Relaxed structures: PbBr2

In PbBr2, every Br atom was replaced by Cl or I. Each began in the structure of PbBr2, and the atoms and the lattice relaxed within its symmetry.

PbCl2 (P42/mnm), relaxed in PBEsol (VASP):
{"group": "P4_2/mnm", "cell": {"a": 6.7, "c": 4.372}, "sites": [["Cl", "4f", 0.1976, 0.8024, 0.5], ["Pb", "2a", 0, 0, 0]]}

PbI2 (P42/mnm), relaxed in PBEsol (VASP):
{"group": "P4_2/mnm", "cell": {"a": 7.55, "c": 4.734}, "sites": [["I", "4f", 0.2007, 0.7993, 0.5], ["Pb", "2a", 0, 0, 0]]}

PbCl2 (P42/mnm), held on the lattice of PbBr2, relaxed in PBEsol (VASP):
{"group": "P4_2/mnm", "cell": {"a": 7.05, "c": 4.515}, "sites": [["Cl", "4f", 0.1925, 0.8075, 0.5], ["Pb", "2a", 0, 0, 0]]}
